Relaxed structures from a DFT study of interstitial C in PbTiO3 (P4mm)

They can include metastable forms and reference structures, such as a clean host or a free molecule. Learned potentials proposed many of the starting structures, and made any amorphous part.

A periodic cell (CO36Pb12Ti12, charge +2), relaxed in r2SCAN:
61
Lattice="7.6846 -3.8423 4.4826 3.8423 7.6846 -4.4826 -3.8423 7.6846 4.4826" pbc="T T T"
O 3.837 5.77 -2.955
O 5.773 7.567 -2.297
C 5.795 7.063 -1.058
O 5.76 5.761 -1.014
O 1.959 5.797 -0.632
O 1.872 9.539 -0.572
O 1.931 1.904 -0.487
Pb 11.336 3.941 -0.009
Pb -0.035 3.892 0.099
Pb 3.827 3.873 0.052
Pb 7.668 3.858 0.088
Pb -0.031 7.655 0.096
Pb 3.744 7.775 0.137
O 1.892 11.434 1.537
Ti 1.895 13.212 1.468
O 1.931 3.888 1.647
O 9.579 3.875 1.64
O 3.855 5.814 1.644
O 5.757 0.024 1.684
O 0.023 1.889 1.701
O 3.823 1.899 1.652
O 7.672 1.954 1.685
O 5.725 3.878 1.669
O 0.004 5.773 1.732
O 7.655 5.805 1.684
O -0.026 9.608 1.715
O 3.836 9.62 1.704
O 1.876 7.689 1.767
O 5.782 7.721 1.862
Ti 9.619 1.938 2.092
Ti 1.939 2.035 2.099
Ti 5.77 1.963 2.14
Ti 1.893 9.57 2.145
Ti -1.899 5.794 2.227
Ti 1.946 5.785 2.151
Ti 5.747 5.779 2.183
Ti 9.586 5.77 2.162
Ti 5.748 9.611 2.215
O 5.72 -1.926 3.893
O 5.794 1.971 3.903
O 1.973 2.106 3.858
O 5.76 5.725 3.947
O 1.971 5.75 3.911
O 1.887 9.614 3.908
O -1.9 5.858 4.035
O 5.713 9.685 3.973
Pb 0.194 3.735 4.471
Pb 7.493 7.515 4.481
Pb 0.17 7.753 4.492
Pb 3.87 3.863 4.631
Pb 3.844 7.685 4.639
Pb 3.916 0.13 4.682
O -0.001 5.753 6.025
O 1.92 3.849 6.185
O 3.835 5.763 6.245
O 5.755 7.679 6.189
O 5.825 0.035 6.313
O 3.873 1.953 6.284
O 5.779 3.842 6.257
Ti 1.875 5.78 6.605
Ti 5.745 5.756 6.709

A periodic cell (CO36Pb12Ti12, charge +4), relaxed in r2SCAN:
61
Lattice="7.6846 -3.8423 4.4826 3.8423 7.6846 -4.4826 -3.8423 7.6846 4.4826" pbc="T T T"
O 3.853 5.732 -2.835
Ti 1.942 9.589 -2.252
C 5.808 7.696 -1.671
O 5.811 6.551 -1.086
O 1.912 5.79 -0.583
O 1.968 9.545 -0.499
O 1.916 2.016 -0.429
Pb 11.253 3.917 -0.07
Pb 3.977 3.973 0.046
Pb 4.003 11.394 0.08
Pb 7.675 3.845 0.166
Pb -0.04 7.665 0.152
Pb 3.645 7.657 0.238
Pb 7.858 7.674 0.341
O 1.964 0.004 1.511
O 3.835 2 1.539
Ti 1.878 2.145 1.493
Ti 1.879 13.233 1.525
O 0.005 1.921 1.62
O 5.725 0.012 1.718
O 7.659 1.947 1.725
O 1.917 3.921 1.674
O 5.751 3.911 1.698
O 9.608 3.857 1.682
O 1.947 11.449 1.683
O -0.022 5.775 1.77
O 3.844 5.768 1.776
O 7.69 5.771 1.846
O 1.869 7.675 1.827
O -0.027 9.604 1.78
O 3.858 9.568 1.757
O 5.783 7.666 1.855
Ti 9.602 1.929 2.139
Ti 5.722 1.969 2.122
Ti 1.924 5.785 2.229
Ti 1.926 9.572 2.196
Ti -1.918 5.772 2.29
Ti 5.752 5.773 2.302
Ti 5.749 9.556 2.297
O 1.952 1.155 3.394
O 5.709 -1.957 3.879
O 5.743 1.952 3.898
O 1.935 5.739 3.988
O 1.93 9.622 3.955
O -1.893 5.699 4.099
O 5.742 5.702 4.076
O 5.713 9.649 4.055
Pb 0.238 7.699 4.439
Pb 7.517 0.218 4.475
Pb 7.529 7.513 4.546
Pb 3.893 3.834 4.687
Pb 3.838 7.693 4.665
O 0.003 5.685 6.043
O 1.938 3.767 6.213
O 3.842 5.729 6.25
O 5.739 7.66 6.228
O 5.829 0.023 6.315
O 3.867 1.9 6.34
O 5.74 3.837 6.318
Ti 1.868 5.752 6.59
Ti 5.745 5.778 6.702

A periodic cell (CO36Pb12Ti12), relaxed in r2SCAN:
61
Lattice="7.6846 -3.8423 4.4826 3.8423 7.6846 -4.4826 -3.8423 7.6846 4.4826" pbc="T T T"
O 3.826 5.753 -2.818
Ti 5.746 5.813 -2.383
O 1.937 5.872 -0.616
O 5.749 5.923 -0.611
O 1.946 9.577 -0.599
O 1.946 1.917 -0.481
Pb 11.485 3.797 0.026
Pb 7.67 3.843 0.105
Pb 3.88 3.92 0.054
Pb 3.826 7.634 0.135
Pb 7.67 7.616 0.135
Pb 0.017 7.694 0.138
Pb -0.006 11.497 0.142
Pb 3.752 11.604 0.139
O 1.919 -0.106 1.392
O 1.928 3.95 1.424
O -0.007 1.916 1.606
O 3.857 1.911 1.6
O 9.598 3.85 1.639
O 5.761 -0.014 1.692
O 7.674 1.92 1.69
O 5.752 3.847 1.69
O 7.679 5.75 1.712
O -0.019 5.759 1.685
O 3.863 5.771 1.704
O 1.906 7.682 1.723
O 3.855 9.596 1.711
O 1.901 11.523 1.736
Ti 1.923 1.921 1.785
O 0.003 9.597 1.752
O 5.776 7.645 1.885
Ti 5.747 1.922 2.126
Ti 9.6 1.943 2.114
Ti 1.918 5.737 2.125
Ti 9.619 5.756 2.123
Ti 5.771 5.751 2.219
Ti -1.899 9.606 2.227
Ti 1.947 9.602 2.178
Ti 5.756 9.577 2.208
O 1.943 2.631 3.638
C 1.926 1.369 3.787
O 5.719 -1.918 3.931
O 5.729 1.931 3.888
O -1.93 5.645 3.894
O 1.931 5.677 3.89
O 1.98 9.587 3.933
O 5.773 5.705 3.986
O 5.738 9.599 3.974
Pb 7.64 0.068 4.525
Pb 0.062 7.635 4.524
Pb 3.846 7.677 4.629
Pb 3.929 3.94 4.664
O 5.769 -0.014 6.162
O 3.826 1.91 6.2
O 1.924 3.832 6.244
O 0.002 5.754 6.179
O 5.759 7.675 6.235
O 5.768 3.849 6.282
O 3.856 5.766 6.259
Ti 5.746 1.891 6.625
Ti 1.91 5.742 6.659

A periodic cell (CO36Pb12Ti12, atomic moments summing to 1.5 μB), relaxed in r2SCAN:
61
Lattice="7.6846 -3.8423 4.4826 3.8423 7.6846 -4.4826 -3.8423 7.6846 4.4826" pbc="T T T"
O 3.823 5.752 -2.797
Ti 5.751 5.801 -2.38
O 1.89 5.836 -0.6
O 5.764 5.88 -0.613
O 1.948 9.584 -0.582
O 1.935 1.918 -0.45
Pb 11.467 3.783 0.046
Pb 3.899 3.937 0.052
Pb 7.677 3.858 0.113
Pb 7.694 7.632 0.068
Pb 0.009 7.696 0.144
Pb 3.813 7.651 0.075
Pb 3.756 11.583 0.12
Pb -0.007 11.49 0.152
O 1.913 3.922 1.44
O 1.919 -0.07 1.458
O -0.018 1.92 1.6
O 3.866 1.93 1.576
O 5.76 -0.019 1.689
Ti 1.915 1.927 1.721
O 7.672 1.912 1.681
O 9.603 3.839 1.661
O 5.764 3.856 1.677
O 3.857 5.745 1.725
O 7.688 5.736 1.733
O -0.028 5.761 1.686
O 1.886 7.679 1.75
O 3.862 9.588 1.702
O 1.903 11.523 1.742
O 5.777 7.668 1.805
O -0.003 9.605 1.764
Ti 5.742 1.929 2.11
Ti 9.587 1.932 2.13
Ti 1.92 5.737 2.123
Ti 9.613 5.761 2.136
Ti 5.774 5.772 2.195
Ti -1.903 9.605 2.245
Ti 1.954 9.595 2.176
Ti 5.763 9.583 2.217
O 1.949 2.638 3.671
C 1.931 1.376 3.795
O 5.744 -1.948 3.924
O 5.727 1.944 3.874
O -1.937 5.68 3.915
O 1.921 5.679 3.888
O 1.985 9.59 3.932
O 5.781 5.737 3.962
O 5.751 9.584 3.98
Pb 7.613 0.086 4.526
Pb 0.084 7.617 4.531
Pb 3.936 3.926 4.632
Pb 3.846 7.67 4.627
O 5.777 -0.004 6.197
O 3.825 1.918 6.188
O 1.924 3.825 6.242
O 0.005 5.757 6.174
O 5.757 7.665 6.239
O 5.773 3.858 6.281
O 3.863 5.762 6.255
Ti 5.737 1.897 6.643
Ti 1.919 5.728 6.653

A periodic cell (CO36Pb12Ti12, charge -2), relaxed in r2SCAN:
61
Lattice="7.6846 -3.8423 4.4826 3.8423 7.6846 -4.4826 -3.8423 7.6846 4.4826" pbc="T T T"
Pb 3.814 7.66 -4.429
O 3.826 5.728 -2.795
Ti 5.748 5.781 -2.348
O 1.929 1.936 -0.567
O 1.817 5.793 -0.649
O 5.778 5.878 -0.583
O 1.971 9.525 -0.588
C 5.745 9.215 -0.461
Pb 3.898 7.805 -0.003
Pb -0.013 3.865 0.061
Pb 3.819 3.899 0.092
Pb 7.69 3.881 0.085
Pb 0.048 7.669 0.133
Pb -0.024 11.519 0.124
Pb 3.778 11.567 0.123
O 1.887 3.935 1.417
O 1.914 -0.079 1.555
O -0.023 1.893 1.61
O 3.847 1.922 1.609
O 7.674 1.907 1.609
O 5.762 3.835 1.647
O 9.619 3.818 1.618
O 5.761 -0.024 1.667
O -0.026 5.744 1.666
O 0.001 9.621 1.706
O 3.85 5.693 1.829
O 7.701 5.661 1.76
O 5.807 7.608 1.844
O 1.837 7.671 1.788
O 3.808 9.552 1.801
O 1.891 11.513 1.779
Ti 1.894 1.906 2.054
Ti 5.739 1.921 2.065
Ti 9.58 1.927 2.09
Ti 1.939 5.746 2.146
Ti 9.599 5.769 2.124
Ti 5.777 9.555 2.098
Ti 5.783 5.747 2.196
Ti 1.922 9.593 2.208
O 1.954 2.888 3.666
O 5.733 1.938 3.834
O 5.807 -2.012 3.885
O -1.896 5.715 3.945
O 1.873 5.699 3.914
O 5.796 9.565 3.896
O 5.816 5.719 3.969
O 1.91 9.587 3.97
Pb 3.756 0.111 4.444
Pb 3.952 3.886 4.587
Pb 0.01 7.649 4.565
Pb 3.848 7.683 4.57
O 5.748 7.673 6.146
O 3.886 1.925 6.214
O 1.912 3.813 6.208
O 0.004 5.748 6.194
O 3.856 5.756 6.182
O 5.796 -0.017 6.271
O 5.811 3.842 6.273
Ti 1.933 5.715 6.618
Ti 5.783 5.746 6.64
Ti 5.777 1.882 6.664

A periodic cell (CO36Pb12Ti12, charge -1, atomic moments summing to 0.7 μB), relaxed in r2SCAN:
61
Lattice="7.6846 -3.8423 4.4826 3.8423 7.6846 -4.4826 -3.8423 7.6846 4.4826" pbc="T T T"
Pb 3.81 7.652 -4.441
O 3.826 5.747 -2.803
Ti 5.748 5.799 -2.369
O 1.875 5.825 -0.623
O 5.765 5.908 -0.599
O 1.958 9.568 -0.591
O 1.938 1.921 -0.517
Pb -0.025 3.887 0.058
Pb 3.848 3.904 0.078
Pb 7.682 3.858 0.101
Pb 0.027 7.678 0.138
Pb 3.875 7.7 0.068
Pb 7.631 7.686 0.056
Pb -0.012 11.506 0.138
Pb 3.767 11.589 0.121
O 1.909 3.942 1.426
O 1.918 -0.089 1.465
O -0.016 1.907 1.601
O 3.859 1.921 1.59
O 9.606 3.836 1.639
O 5.761 -0.018 1.679
O 7.676 1.91 1.656
O 5.763 3.837 1.671
O 7.689 5.71 1.741
O -0.022 5.756 1.68
O 0.004 9.608 1.733
O 3.84 9.585 1.718
O 3.861 5.727 1.76
O 1.879 7.678 1.756
O 1.895 11.523 1.751
Ti 1.911 1.915 1.919
O 5.781 7.626 1.877
Ti 5.744 1.921 2.102
Ti 9.59 1.935 2.113
Ti 1.933 5.743 2.132
Ti 9.607 5.763 2.127
Ti 5.779 5.748 2.215
Ti 1.939 9.594 2.181
Ti 5.764 9.569 2.159
O 1.936 2.751 3.664
O 5.758 -1.963 3.91
C 1.919 1.43 3.885
O 5.729 1.935 3.865
O -1.928 5.686 3.909
O 1.914 5.686 3.899
O 1.966 9.585 3.938
O 5.754 9.592 3.933
O 5.794 5.709 3.985
Pb 0.035 7.645 4.541
Pb 3.92 3.916 4.62
Pb 3.847 7.679 4.605
O 5.782 -0.014 6.208
O 3.844 1.915 6.195
O 1.921 3.826 6.225
O 0.001 5.757 6.186
O 3.855 5.764 6.23
O 5.758 7.674 6.198
O 5.785 3.846 6.271
Ti 5.756 1.887 6.636
Ti 1.918 5.73 6.642
Ti 5.781 5.755 6.682

A periodic cell (CO36Pb12Ti12, charge +1, atomic moments summing to 0.8 μB), relaxed in r2SCAN:
61
Lattice="7.6846 -3.8423 4.4826 3.8423 7.6846 -4.4826 -3.8423 7.6846 4.4826" pbc="T T T"
O 3.825 5.756 -2.805
Ti 5.749 5.812 -2.386
O 1.939 5.868 -0.593
O 5.756 5.886 -0.617
O 1.957 9.581 -0.58
O 1.938 1.923 -0.456
Pb 3.935 3.954 0.033
Pb 7.667 3.846 0.117
Pb 3.763 7.608 0.147
Pb 7.735 7.571 0.146
Pb 0.002 7.704 0.138
Pb -0.008 11.496 0.144
Pb 3.733 11.604 0.139
O 1.919 -0.073 1.42
O 1.924 3.922 1.436
O 0.005 1.921 1.625
Ti 1.924 1.943 1.587
O 3.846 1.916 1.607
O 5.758 -0.012 1.693
O 7.673 1.92 1.709
O 5.753 3.858 1.69
O 9.605 3.851 1.664
O -0.027 5.761 1.683
O 3.856 5.769 1.696
O 7.687 5.757 1.724
O 1.905 7.679 1.728
O 3.866 9.596 1.707
O 1.907 11.527 1.733
O 5.771 7.671 1.824
O -0.003 9.602 1.762
Ti 5.74 1.931 2.125
Ti 9.595 1.941 2.132
Ti 1.906 5.73 2.118
Ti 9.631 5.75 2.143
Ti 5.77 5.773 2.208
Ti -1.899 9.617 2.229
Ti 1.954 9.604 2.177
Ti 5.759 9.585 2.245
O 1.948 2.534 3.647
C 1.935 1.327 3.756
O 5.714 -1.905 3.935
O 5.727 1.929 3.888
O -1.933 5.661 3.905
O 1.921 5.673 3.881
O 1.98 9.596 3.932
O 5.767 5.731 3.974
O 5.747 9.59 4.006
Pb 7.6 0.113 4.506
Pb 0.103 7.6 4.513
Pb 7.617 11.449 4.513
Pb 3.843 7.682 4.633
Pb 3.945 3.952 4.663
O 5.769 -0.009 6.168
O 3.818 1.914 6.194
O 0.005 5.759 6.168
O 1.926 3.828 6.253
O 5.763 3.859 6.271
O 3.861 5.767 6.259
O 5.758 7.671 6.252
Ti 5.732 1.902 6.636
Ti 1.913 5.735 6.659

A periodic cell (CO36Pb12Ti12, charge +3, atomic moments summing to 0.8 μB), relaxed in r2SCAN:
61
Lattice="7.6846 -3.8423 4.4826 3.8423 7.6846 -4.4826 -3.8423 7.6846 4.4826" pbc="T T T"
O 3.864 5.805 -2.931
O 5.793 7.605 -2.273
C 5.825 7.066 -1.117
O 5.784 5.813 -0.93
O 1.991 5.838 -0.626
O 1.927 9.496 -0.574
O 1.938 1.914 -0.495
Pb 11.321 3.944 -0.056
Pb 7.663 3.83 0.107
Pb -0.039 3.882 0.073
Pb 3.825 3.858 0.058
Pb -0.036 7.659 0.082
Pb 3.69 7.759 0.18
Ti 1.897 13.208 1.432
O 3.811 1.904 1.649
O 1.929 3.908 1.645
O 9.585 3.87 1.617
O 1.892 11.442 1.557
O 5.745 0.027 1.679
O 0.033 1.891 1.686
O 7.671 1.949 1.719
O 5.723 3.864 1.693
O -0.005 5.772 1.735
O 3.852 5.805 1.665
O 7.663 5.789 1.713
O 1.895 7.687 1.71
O -0.022 9.587 1.697
O 3.833 9.608 1.685
O 5.778 7.701 1.813
Ti 9.628 1.938 2.1
Ti 1.939 2.088 2.107
Ti 1.881 9.574 2.129
Ti 5.754 1.947 2.16
Ti 9.61 5.74 2.154
Ti -1.887 5.813 2.209
Ti 1.944 5.789 2.157
Ti 5.744 5.765 2.197
Ti 5.74 9.6 2.194
O 5.715 -1.897 3.899
O 5.741 1.908 3.93
O 1.968 2.116 3.868
O 1.955 5.769 3.916
O 1.881 9.599 3.891
O 5.76 5.744 3.963
O -1.901 5.848 4.032
O 5.723 9.659 3.956
Pb 0.195 3.729 4.474
Pb 7.477 7.521 4.47
Pb 0.175 7.766 4.471
Pb 3.858 3.87 4.63
Pb 3.839 7.689 4.641
Pb 3.978 0.11 4.762
O -0.023 5.771 6.052
O 5.793 0.024 6.245
O 1.916 3.852 6.197
O 5.78 7.689 6.196
O 3.869 1.93 6.258
O 5.763 3.834 6.262
O 3.831 5.777 6.261
Ti 1.863 5.785 6.608
Ti 5.74 5.766 6.705

A periodic cell (CO36Pb12Ti12, charge +1, atomic moments summing to 0.7 μB), relaxed in r2SCAN:
61
Lattice="7.6846 -3.8423 4.4826 3.8423 7.6846 -4.4826 -3.8423 7.6846 4.4826" pbc="T T T"
O 3.8 5.777 -2.899
Ti 5.664 5.792 -2.389
C 1.469 5.785 -0.954
O 1.882 1.985 -0.66
O 5.66 5.791 -0.62
O 1.881 9.552 -0.612
Pb 0.069 0.121 0.011
Pb 7.54 4.004 -0.043
O 2.249 5.764 -0.028
Pb 0.088 11.453 0.013
Pb 3.881 3.722 0.079
Pb 7.668 7.696 0.086
Pb 3.922 7.78 0.147
Pb 3.809 11.556 0.119
O 7.593 1.943 1.338
Ti 9.514 1.938 1.443
O 5.752 0.001 1.619
O 5.74 3.868 1.644
O 9.559 3.864 1.555
O 7.661 5.776 1.632
O 1.884 0.029 1.662
O -0.019 1.918 1.689
O 3.819 1.918 1.7
O -0.019 5.755 1.708
O 5.769 7.705 1.714
O -0.026 9.635 1.651
O 3.837 9.612 1.741
O 1.887 11.534 1.663
O 1.908 3.835 1.792
O 1.888 7.697 1.79
O 3.849 5.8 1.942
Ti 5.759 1.918 2.049
Ti 9.571 5.737 2.109
Ti 1.876 9.595 2.139
Ti 5.775 9.633 2.124
Ti 1.891 1.946 2.184
Ti 1.9 5.749 2.211
Ti 5.734 5.761 2.18
O 5.791 -1.851 3.845
O 5.852 1.906 3.81
O 5.84 5.708 3.944
O -1.926 5.778 3.9
O 5.82 9.643 3.915
O 1.786 9.658 3.897
O 1.884 1.884 3.954
O 1.838 5.759 3.993
Pb 3.7 7.577 4.434
Pb 7.558 -0.039 4.584
Pb 3.832 3.828 4.563
Pb 7.577 3.884 4.591
Pb -0.065 7.672 4.563
O 5.711 7.705 6.038
O 3.836 1.929 6.141
O 3.815 5.757 6.088
O 5.737 0 6.158
O 1.906 3.837 6.163
O 5.746 3.846 6.15
O -0.043 5.766 6.183
Ti 5.728 5.809 6.541
Ti 5.768 1.925 6.624
Ti 1.883 5.781 6.559

A periodic cell (CO36Pb12Ti12, charge -1, atomic moments summing to 0.7 μB), relaxed in r2SCAN:
61
Lattice="7.6846 -3.8423 4.4826 3.8423 7.6846 -4.4826 -3.8423 7.6846 4.4826" pbc="T T T"
Pb 3.791 7.722 -4.376
O 3.793 5.745 -2.89
Ti 5.716 5.754 -2.395
O 1.879 1.915 -0.561
O 1.929 5.758 -0.64
O 5.641 5.796 -0.632
O 1.867 9.582 -0.592
Pb 7.615 7.643 0.044
Pb -0.035 3.839 0.082
Pb 3.82 3.843 0.104
Pb 7.652 3.781 0.071
Pb -0.024 7.657 0.092
Pb 3.804 7.671 0.084
Pb -0.048 11.457 0.124
Pb 3.787 11.558 0.075
O 1.878 -0.016 1.645
O 0.009 5.743 1.631
O 5.737 -0.022 1.743
O -0.049 1.915 1.675
O 3.803 1.918 1.718
O 7.628 1.911 1.718
O 1.88 3.83 1.663
O 5.718 3.845 1.687
O 9.545 3.844 1.678
O 3.797 5.727 1.694
O 7.63 5.808 1.703
O 1.878 7.66 1.713
O 5.656 7.66 1.748
O -0.04 9.571 1.719
O 3.753 9.57 1.678
O 1.87 11.504 1.704
Ti 1.881 1.913 2.101
Ti 5.719 1.904 2.142
Ti 9.562 1.913 2.08
Ti 1.892 5.745 2.145
Ti 9.56 5.768 2.129
Ti 5.731 5.751 2.166
Ti 1.881 9.584 2.158
Ti 5.625 9.594 2.202
O 7.665 9.583 2.802
O 1.824 1.87 3.843
O 5.784 1.934 3.891
O 1.827 5.703 3.909
O 5.743 5.714 3.929
O 1.943 9.609 3.921
O 5.751 -1.896 3.959
O -1.599 5.738 4
O 5.389 9.569 4.033
Pb 3.801 3.84 4.554
Pb -0.05 7.604 4.562
Pb 3.809 7.712 4.575
C 3.772 1.891 5.935
O 5.764 -0.005 6.21
O 5.765 3.817 6.213
O 3.803 5.681 6.21
O -0.023 5.758 6.242
O 5.701 7.647 6.179
O 1.833 3.825 6.295
Ti 5.721 5.735 6.644
Ti 5.794 1.905 6.65
Ti 1.892 5.745 6.676

A periodic cell (CO36Pb12Ti12, charge -2), relaxed in r2SCAN:
61
Lattice="7.6846 -3.8423 4.4826 3.8423 7.6846 -4.4826 -3.8423 7.6846 4.4826" pbc="T T T"
O 3.853 5.819 -2.743
Ti 5.776 5.759 -2.303
O 1.805 5.756 -0.682
O 2.031 1.939 -0.623
O 1.886 9.542 -0.646
O 5.829 5.779 -0.538
Pb 3.869 3.792 0.028
Pb 7.678 3.863 0.038
Pb 0.004 11.565 0.036
Pb 0.012 15.289 0.042
Pb 0.034 3.844 0.081
Pb 0.012 7.652 0.056
Pb 3.818 7.72 0.081
Pb 7.701 7.671 0.063
Pb 3.826 11.468 0.112
C 3.77 9.586 1.43
O 7.681 1.904 1.534
O 1.939 3.834 1.649
O 9.587 3.845 1.612
O -0.023 9.575 1.604
O 1.969 -0.004 1.697
O 5.75 -0.032 1.653
O 0.016 1.921 1.704
O 3.843 1.915 1.672
O 5.751 3.845 1.653
O -0.009 5.693 1.654
O 3.843 5.815 1.707
O 7.686 5.754 1.662
O 1.79 7.612 1.742
O 5.846 7.679 1.71
O 1.798 11.571 1.784
Ti 5.776 1.915 2.038
Ti 9.616 1.918 2.043
Ti 1.931 1.907 2.122
Ti 9.62 5.746 2.085
Ti 5.774 5.765 2.109
Ti 1.877 9.594 2.132
Ti 5.82 9.591 2.129
Ti 1.934 5.745 2.154
O 3.978 9.545 2.823
O 5.835 1.903 3.8
O 5.77 -1.916 3.891
O 2.008 1.93 3.871
O 1.972 5.725 3.917
O 5.767 5.739 3.873
O -2.007 5.757 3.88
O 1.628 9.596 3.978
O 6.189 9.614 3.963
Pb 3.845 7.623 4.538
Pb 0.026 7.714 4.54
Pb 3.861 3.822 4.555
O 5.756 -0.02 6.128
O 3.917 1.91 6.07
O 5.78 7.675 6.121
O 2.002 3.83 6.192
O 5.787 3.824 6.151
O 0.012 5.677 6.201
O 3.864 5.735 6.185
Ti 5.78 1.902 6.602
Ti 1.933 5.74 6.613
Ti 5.796 5.755 6.58

A periodic cell (CO36Pb12Ti12, charge -2), relaxed in r2SCAN:
61
Lattice="7.6846 -3.8423 4.4826 3.8423 7.6846 -4.4826 -3.8423 7.6846 4.4826" pbc="T T T"
O 3.851 5.767 -2.872
Ti 5.769 5.836 -2.446
O 1.979 5.874 -0.664
O 5.746 5.989 -0.679
O 2.088 9.584 -0.641
O 1.982 1.983 -0.547
Pb 7.737 3.797 0.049
Pb 3.918 3.988 0.028
C 5.807 9.61 0.127
Pb -0.053 11.563 0.086
Pb 0.017 7.692 0.176
Pb 3.833 7.729 0.211
Pb 7.6 7.668 0.173
Pb 3.866 11.486 0.212
O 1.926 -0.027 1.392
O -0.063 1.984 1.407
O 1.935 3.918 1.431
Ti 1.874 1.92 1.539
O 3.87 1.941 1.489
O 9.614 3.881 1.621
O 5.772 0.029 1.667
O 7.664 1.949 1.712
O 5.748 3.869 1.669
O 0.017 5.743 1.665
O 3.861 5.758 1.743
O -0.001 9.616 1.689
O 7.684 5.756 1.798
O 1.878 7.664 1.785
O 1.922 11.543 1.795
O 3.732 9.564 1.984
Ti 5.769 9.598 2.004
Ti 5.69 1.953 2.073
Ti 9.602 1.967 2.054
Ti 1.939 5.709 2.142
Ti 9.641 5.785 2.078
O 5.778 7.579 2.097
Ti -1.885 5.739 2.292
Ti 5.783 5.728 2.316
Ti 1.899 9.634 2.252
O 1.863 1.904 3.323
O 5.628 1.954 3.854
O 1.909 5.552 3.898
O 5.646 -1.733 4.013
O -1.736 5.623 4.048
O 1.901 9.637 4.021
O 5.763 5.634 4.093
O 5.686 9.605 4.129
Pb 7.499 11.376 4.361
Pb 7.573 0.136 4.477
Pb 0.116 7.61 4.516
Pb 3.959 7.826 4.525
Pb 3.807 3.794 4.724
O 5.757 0.045 6.188
O 0.029 5.811 6.185
O 5.766 7.685 6.184
O 5.829 3.833 6.304
O 3.855 5.753 6.313
O 1.9 3.949 6.593
Ti 5.76 5.769 6.637
O 3.938 1.983 6.652
Ti 1.914 5.827 6.736

A periodic cell (CO69Pb23Ti23, charge +2), relaxed in r2SCAN:
116
Lattice="-11.5269 3.8423 0 0 -11.5269 4.4826 -3.8423 7.6846 8.9651" pbc="T T T"
Ti -9.617 1.658 1.432
O -9.611 -0.117 1.513
O -11.52 1.896 1.503
O -7.683 1.899 1.516
O -3.829 -1.93 1.69
O -5.761 -0.01 1.663
O -1.904 0.016 1.678
O -3.838 1.933 1.706
Ti -9.61 -2.013 2.09
Ti -5.754 -1.931 2.134
Ti -1.894 -1.93 2.08
Ti -5.786 1.925 2.1
Ti -1.92 1.942 2.154
O -9.605 3.722 2.151
O -9.615 1.911 3.435
C -9.592 3.213 3.39
O -9.615 -1.916 3.844
O -1.858 -1.936 3.837
O -5.766 -5.791 3.908
O -1.893 -5.756 3.903
O -5.78 -1.915 3.894
O -5.815 1.916 3.859
O -1.931 1.961 3.914
O -9.592 5.965 3.899
O -9.604 -5.819 3.968
Pb -0.165 -11.44 4.497
Pb -7.5 -7.615 4.493
Pb -3.8 -7.674 4.601
Pb -11.529 -3.794 4.577
Pb -7.669 -3.806 4.565
Pb -3.828 -3.829 4.572
Pb -11.551 0.011 4.566
Pb -7.672 -0.003 4.554
Pb -3.849 0.003 4.567
Pb -3.832 3.852 4.602
Pb -11.619 3.955 4.647
Pb -7.598 3.964 4.642
O -5.784 -3.838 6.146
O -1.9 -3.829 6.144
O -7.688 -1.895 6.148
O -3.839 -1.927 6.149
O -5.775 0.002 6.122
O -9.607 0.051 6.146
O -11.504 1.968 6.136
O -7.71 1.953 6.122
O -5.763 -7.669 6.154
O -1.892 -7.675 6.176
O -11.494 -5.788 6.185
O -7.708 -5.79 6.171
O -3.832 -5.745 6.171
O -9.601 -3.78 6.152
O -11.518 -1.892 6.158
O -3.865 1.927 6.16
O -13.493 3.85 6.207
O -11.536 5.798 6.216
O -7.668 5.809 6.193
O -13.474 7.711 6.226
O -9.59 3.876 6.288
O -5.715 3.861 6.267
Ti -5.751 -5.74 6.617
Ti -1.911 -5.743 6.628
Ti -9.599 -5.613 6.63
Ti -5.76 -1.916 6.602
Ti -1.914 -1.918 6.615
Ti -9.603 -1.85 6.621
Ti -5.797 1.907 6.59
Ti -13.479 5.763 6.648
Ti -9.591 5.768 6.642
Ti -5.748 5.793 6.648
Ti -9.611 1.959 6.677
O -5.735 -5.72 8.376
O -13.444 -1.902 8.388
O -9.608 -1.889 8.38
O -5.752 -1.909 8.362
O -13.432 1.899 8.37
O -9.613 1.905 8.434
O -5.786 1.876 8.357
O -13.477 5.705 8.397
O -9.585 5.789 8.411
O -5.772 5.817 8.407
O -13.443 9.657 8.466
Pb -4.041 3.659 8.905
Pb -11.34 7.534 8.931
Pb -11.519 -3.811 9.093
Pb -7.685 -3.805 9.069
Pb -3.838 -3.84 9.068
Pb -3.844 -0.068 9.057
Pb -11.529 0 9.084
Pb -7.678 -0.001 9.075
Pb -11.534 3.789 9.077
Pb -7.721 3.842 9.08
Pb -7.675 7.701 9.082
O -3.853 1.887 10.613
O -5.753 3.818 10.605
O -11.517 5.743 10.622
O -3.821 -5.732 10.682
O -9.611 -3.822 10.688
O -5.742 -3.825 10.67
O -11.54 -1.912 10.694
O -7.676 -1.914 10.662
O -3.831 -1.933 10.684
O -13.442 -0.015 10.685
O -9.609 0.001 10.667
O -5.763 -0.012 10.663
O -11.529 1.906 10.692
O -7.679 1.913 10.665
O -13.441 3.79 10.672
O -9.597 3.831 10.66
Ti -13.444 -1.915 11.131
Ti -9.587 -1.91 11.112
Ti -5.76 -1.914 11.112
Ti -9.595 1.916 11.104
Ti -5.764 1.904 11.108
Ti -13.444 1.883 11.17
O -9.577 -1.892 12.873
O -5.745 -1.938 12.883
